Relaxed structures: Ta5NbN6

One point defect at a time was put into Ta5NbN6: N vacancy; Ta vacancy (site 2 of 4); Ta vacancy (site 3 of 4). The perfect cell has 36 atoms. Its lattice was held, and the atoms relaxed.

Ta5NbN6 (P-6), relaxed in PBEsol (Quantum ESPRESSO):
{"group": "P-6", "cell": {"a": 5.182, "c": 5.79}, "sites": [["N", "6l", 0.0601, 0.3347, 0.249], ["Nb", "1b", 0, 0, 0.5], ["Ta", "1a", 0, 0, 0], ["Ta", "1c", "1/3", "2/3", 0], ["Ta", "1d", "1/3", "2/3", 0.5], ["Ta", "2i", "2/3", "1/3", 0.2486]]}

A neutral N vacancy in Ta5NbN6 (P-6), 36-atom cell, relaxed in PBEsol (Quantum ESPRESSO):
35
Lattice="5.1816 0 5.7904 -2.5908 4.4874 5.7904 -2.5908 -4.4874 5.7904" pbc="T T T"
Nb -0.014 0.015 2.88
N -1.023 -1.194 4.348
N 1.545 -0.267 4.352
Ta 2.588 -1.497 5.788
Ta -0.005 0.013 5.809
Ta -0.009 2.97 5.807
N -3.128 -2.985 7.182
Ta -0.019 -2.993 7.233
N -1.023 -1.224 7.239
N 4.162 -1.24 7.218
N 1.589 -0.267 7.242
Ta -2.572 1.497 7.218
Ta 2.611 1.497 7.244
N -1.012 4.208 7.239
N -0.54 1.5 7.284
Ta -2.602 -1.502 8.663
Ta 2.597 -1.489 8.682
Nb 0.003 0.003 8.704
Ta 0.002 2.988 8.702
Ta -0.035 -2.991 10.144
N 2.027 -2.984 10.13
N -1.06 -1.235 10.141
N -3.606 -0.313 10.138
N 1.593 -0.229 10.139
Ta -2.616 1.494 10.138
N -0.58 1.502 10.147
Ta 2.69 1.499 10.136
N 1.581 3.217 10.139
Ta 2.595 -1.488 11.568
Ta -0.004 0.001 11.578
Ta 2.594 4.48 11.57
N -1.015 -1.234 13.029
N 1.581 -0.261 13.006
N -0.573 1.502 13.025
Nb 0.005 -0.006 14.473

A neutral Ta vacancy (site 2 of 4) in Ta5NbN6 (P-6), 36-atom cell, relaxed in PBEsol (Quantum ESPRESSO):
{"group": "R3", "cell": {"a": 8.975, "c": 17.371}, "sites": [["N", "9b", 0.0717, 0.2092, 0.9146], ["N", "9b", 0.0727, 0.2091, 0.0852], ["N", "9b", 0.0731, 0.2051, 0.7499], ["N", "9b", 0.0737, 0.2044, 0.5851], ["N", "9b", 0.0742, 0.2029, 0.4158], ["N", "9b", 0.0743, 0.2036, 0.2494], ["Nb", "3a", 0, 0, 0.1613], ["Nb", "3a", 0, 0, 0.5005], ["Nb", "3a", 0, 0, 0.8386], ["Ta", "3a", 0, 0, 0.3315], ["Ta", "3a", 0, 0, 0.6685], ["Ta", "9b", 0.0015, 0.664, 0.5828], ["Ta", "9b", 0.0019, 0.6647, 0.7505], ["Ta", "9b", 0.0029, 0.336, 0.1667], ["Ta", "9b", 0.0031, 0.3414, 0.6666]]}

A neutral Ta vacancy (site 3 of 4) in Ta5NbN6 (P-6), 36-atom cell, relaxed in PBEsol (Quantum ESPRESSO):
{"group": "R3", "cell": {"a": 8.975, "c": 17.371}, "sites": [["N", "9b", 0.0712, 0.8634, 0.5815], ["N", "9b", 0.0722, 0.8645, 0.7517], ["N", "9b", 0.0734, 0.8696, 0.4167], ["N", "9b", 0.0739, 0.8723, 0.0824], ["N", "9b", 0.0739, 0.8707, 0.2517], ["N", "9b", 0.074, 0.8719, 0.916], ["Nb", "9b", 0.0028, 0.667, 0.8333], ["Ta", "3a", 0, 0, 0.167], ["Ta", "3a", 0, 0, 0.3353], ["Ta", "3a", 0, 0, 0.5059], ["Ta", "3a", 0, 0, 0.8274], ["Ta", "3a", 0, 0, 0.9982], ["Ta", "9b", 0.0012, 0.3373, 0.2494], ["Ta", "9b", 0.0018, 0.3372, 0.4172], ["Ta", "9b", 0.0031, 0.6619, 0.3333]]}
